Relaxed structures: W2MoC3

One point defect at a time was put into W2MoC3: C vacancy (next to 3 Mo and 3 W); W-on-Mo antisite; Mo-on-W antisite. The perfect cell has 24 atoms. Its lattice was held, and the atoms relaxed.

W2MoC3 (P-6m2), relaxed in r2SCAN (VASP):
{"group": "P-6m2", "cell": {"a": 2.916, "c": 8.502}, "sites": [["C", "1c", "1/3", "2/3", 0], ["C", "2h", "1/3", "2/3", 0.3335], ["Mo", "1b", 0, 0, 0.5], ["W", "2g", 0, 0, 0.1671]]}

W2MoC3 (P-6m2), relaxed in PBE (VASP):
{"group": "P-6m2", "cell": {"a": 2.922, "c": 8.526}, "sites": [["C", "1c", "1/3", "2/3", 0], ["C", "2h", "1/3", "2/3", 0.3338], ["Mo", "1b", 0, 0, 0.5], ["W", "2g", 0, 0, 0.1672]]}

A neutral C vacancy (next to 3 Mo and 3 W) in W2MoC3 (P-6m2), 24-atom cell, relaxed in r2SCAN (VASP):
{"group": "P3m1", "cell": {"a": 5.832, "c": 8.502}, "sites": [["C", "1a", 0, 0, 0.0002], ["C", "1a", 0, 0, 0.6653], ["C", "3d", 0.5009, 0.0019, 0.3333], ["C", "3d", 0.501, 0.002, 0.0005], ["C", "3d", 0.5012, 0.0023, 0.666], ["Mo", "1b", "1/3", "2/3", 0.4994], ["Mo", "3d", 0.3323, 0.1662, 0.5035], ["W", "1b", "1/3", "2/3", 0.168], ["W", "1b", "1/3", "2/3", 0.8329], ["W", "3d", 0.3314, 0.1657, 0.8331], ["W", "3d", 0.3324, 0.1662, 0.1637]]}

A neutral C vacancy (next to 3 Mo and 3 W) in W2MoC3 (P-6m2), 24-atom cell, relaxed in PBE (VASP):
{"group": "P3m1", "cell": {"a": 5.845, "c": 8.526}, "sites": [["C", "1a", 0, 0, 0.0008], ["C", "1a", 0, 0, 0.6643], ["C", "3d", 0.5009, 0.0018, 0.3336], ["C", "3d", 0.501, 0.0021, 0.0004], ["C", "3d", 0.5012, 0.0025, 0.6658], ["Mo", "1b", "1/3", "2/3", 0.4995], ["Mo", "3d", 0.333, 0.1665, 0.5031], ["W", "1b", "1/3", "2/3", 0.168], ["W", "1b", "1/3", "2/3", 0.8327], ["W", "3d", 0.3314, 0.1657, 0.833], ["W", "3d", 0.3327, 0.1664, 0.1642]]}

A neutral W-on-Mo antisite in W2MoC3 (P-6m2), 24-atom cell, relaxed in r2SCAN (VASP):
{"group": "P-6m2", "cell": {"a": 5.832, "c": 8.502}, "sites": [["C", "1c", "1/3", "2/3", 0], ["C", "2h", "1/3", "2/3", 0.3333], ["C", "3j", 0.3332, 0.1666, 0], ["C", "6n", 0.3343, 0.1672, 0.3335], ["Mo", "3k", 0.1671, 0.3342, 0.5], ["W", "1f", "2/3", "1/3", 0.5], ["W", "2i", "2/3", "1/3", 0.1667], ["W", "6n", 0.1666, 0.3332, 0.1671]]}

A neutral W-on-Mo antisite in W2MoC3 (P-6m2), 24-atom cell, relaxed in PBE (VASP):
{"group": "P-6m2", "cell": {"a": 5.845, "c": 8.526}, "sites": [["C", "1e", "2/3", "1/3", 0], ["C", "2i", "2/3", "1/3", 0.3337], ["C", "3j", 0.1668, 0.3336, 0], ["C", "6n", 0.1663, 0.3325, 0.3337], ["Mo", "3k", 0.5004, 0.0008, 0.5], ["W", "1b", 0, 0, 0.5], ["W", "2g", 0, 0, 0.1668], ["W", "6n", 0.0001, 0.5001, 0.1672]]}

A neutral Mo-on-W antisite in W2MoC3 (P-6m2), 24-atom cell, relaxed in r2SCAN (VASP):
{"group": "P3m1", "cell": {"a": 5.832, "c": 8.502}, "sites": [["C", "1c", "2/3", "1/3", 0.0002], ["C", "1c", "2/3", "1/3", 0.3332], ["C", "1c", "2/3", "1/3", 0.6665], ["C", "3d", 0.1666, 0.3332, 0.6665], ["C", "3d", 0.1671, 0.3342, 0], ["C", "3d", 0.1672, 0.3343, 0.3335], ["Mo", "1a", 0, 0, 0.1671], ["Mo", "1a", 0, 0, 0.4997], ["Mo", "3d", 0.5, 0.0001, 0.5], ["W", "1a", 0, 0, 0.8332], ["W", "3d", 0.0009, 0.5004, 0.1671], ["W", "3d", 0.5001, 0.0001, 0.8329]]}

A neutral Mo-on-W antisite in W2MoC3 (P-6m2), 24-atom cell, relaxed in PBE (VASP):
{"group": "P3m1", "cell": {"a": 5.845, "c": 8.526}, "sites": [["C", "1c", "2/3", "1/3", 0.0002], ["C", "1c", "2/3", "1/3", 0.3335], ["C", "1c", "2/3", "1/3", 0.6662], ["C", "3d", 0.1666, 0.3331, 0.6662], ["C", "3d", 0.167, 0.334, 0.0001], ["C", "3d", 0.1671, 0.3341, 0.3337], ["Mo", "1a", 0, 0, 0.1672], ["Mo", "1a", 0, 0, 0.4996], ["Mo", "3d", 0.5001, 0.0001, 0.4999], ["W", "1a", 0, 0, 0.8332], ["W", "3d", 0.0008, 0.5004, 0.1672], ["W", "3d", 0.5001, 0.0001, 0.8328]]}
